Relaxed structures: BaSrS2O8

In BaSrS2O8, a fraction x of the S atoms was replaced by Se. Every composition used one cell of 12 atoms with 2 of these sites, and the atoms and the lattice relaxed.

BaSrS2O8 (P-3m1), relaxed in r2SCAN+D3(BJ)-ATM:
{"group": "P-3m1", "cell": {"a": 5.395, "c": 7.999}, "sites": [["Ba", "1a", 0, 0, 0], ["O", "2d", "1/3", "2/3", 0.0334], ["O", "6i", 0.1842, 0.3684, 0.2801], ["S", "2d", "1/3", "2/3", 0.2176], ["Sr", "1b", 0, 0, 0.5]]}

BaSrSeSO8 (P3m1), relaxed in PBEsol:
{"group": "P3m1", "cell": {"a": 5.523, "c": 7.986}, "sites": [["Ba", "1a", 0, 0, 0.9979], ["O", "1b", "1/3", "2/3", 0.0077], ["O", "1c", "2/3", "1/3", 0.9709], ["O", "3d", 0.1704, 0.3408, 0.2822], ["O", "3d", 0.3728, 0.1864, 0.7225], ["S", "1c", "2/3", "1/3", 0.7856], ["Se", "1b", "1/3", "2/3", 0.2139], ["Sr", "1a", 0, 0, 0.5099]]}

BaSrSeSO8 (P3m1), relaxed in r2SCAN+D3(BJ)-ATM:
{"group": "P3m1", "cell": {"a": 5.526, "c": 8.001}, "sites": [["Ba", "1a", 0, 0, 0.9976], ["O", "1b", "1/3", "2/3", 0.0095], ["O", "1c", "2/3", "1/3", 0.9694], ["O", "3d", 0.1718, 0.3437, 0.2823], ["O", "3d", 0.3749, 0.1874, 0.7225], ["S", "1c", "2/3", "1/3", 0.7853], ["Se", "1b", "1/3", "2/3", 0.2141], ["Sr", "1a", 0, 0, 0.5096]]}

BaSrSe2O8 (P-3m1), relaxed in r2SCAN+D3(BJ)-ATM:
{"group": "P-3m1", "cell": {"a": 5.646, "c": 8.021}, "sites": [["Ba", "1a", 0, 0, 0], ["O", "2d", "1/3", "2/3", 0.0068], ["O", "6i", 0.1749, 0.3498, 0.2793], ["Se", "2d", "1/3", "2/3", 0.211], ["Sr", "1b", 0, 0, 0.5]]}
